Relaxed structures: SrScSn2Si2

Biaxial strain was applied to SrScSn2Si2 in the (001) plane. Positive strain is tensile. Indices refer to the conventional cell of the ordered crystal (Amm2). The atoms and the rest of the lattice relaxed, so that the only stress is the imposed one.

SrScSn2Si2 (Amm2), -0.5% biaxial strain in the (001) plane, relaxed in PBEsol (Quantum ESPRESSO):
{"group": "Amm2", "cell": {"a": 6.342, "b": 4.187, "c": 10.226}, "sites": [["Sc", "2b", 0.5, 0, 0.3089], ["Si", "2a", 0, 0, 0.3996], ["Si", "2b", 0.5, 0, 0.61], ["Sn", "4c", 0.2609, 0, 0.9929], ["Sr", "2a", 0, 0, 0.6958]]}

SrScSn2Si2 (Amm2), -1% biaxial strain in the (001) plane, relaxed in PBEsol (Quantum ESPRESSO):
{"group": "Amm2", "cell": {"a": 6.31, "b": 4.166, "c": 10.273}, "sites": [["Sc", "2b", 0.5, 0, 0.3102], ["Si", "2a", 0, 0, 0.3986], ["Si", "2b", 0.5, 0, 0.6111], ["Sn", "4c", 0.2604, 0, 0.9927], ["Sr", "2a", 0, 0, 0.6948]]}

SrScSn2Si2 (Amm2), -1.5% biaxial strain in the (001) plane, relaxed in PBEsol (Quantum ESPRESSO):
{"group": "Amm2", "cell": {"a": 6.278, "b": 4.145, "c": 10.323}, "sites": [["Sc", "2b", 0.5, 0, 0.3115], ["Si", "2a", 0, 0, 0.3975], ["Si", "2b", 0.5, 0, 0.6122], ["Sn", "4c", 0.2599, 0, 0.9925], ["Sr", "2a", 0, 0, 0.6938]]}

SrScSn2Si2 (Amm2), -1.5% biaxial strain in the (001) plane, other dimensions held, relaxed in PBEsol (Quantum ESPRESSO):
{"group": "Amm2", "cell": {"a": 6.278, "b": 4.145, "c": 10.183}, "sites": [["Sc", "2b", 0.5, 0, 0.3099], ["Si", "2a", 0, 0, 0.398], ["Si", "2b", 0.5, 0, 0.6115], ["Sn", "4c", 0.2602, 0, 0.9929], ["Sr", "2a", 0, 0, 0.6948]]}
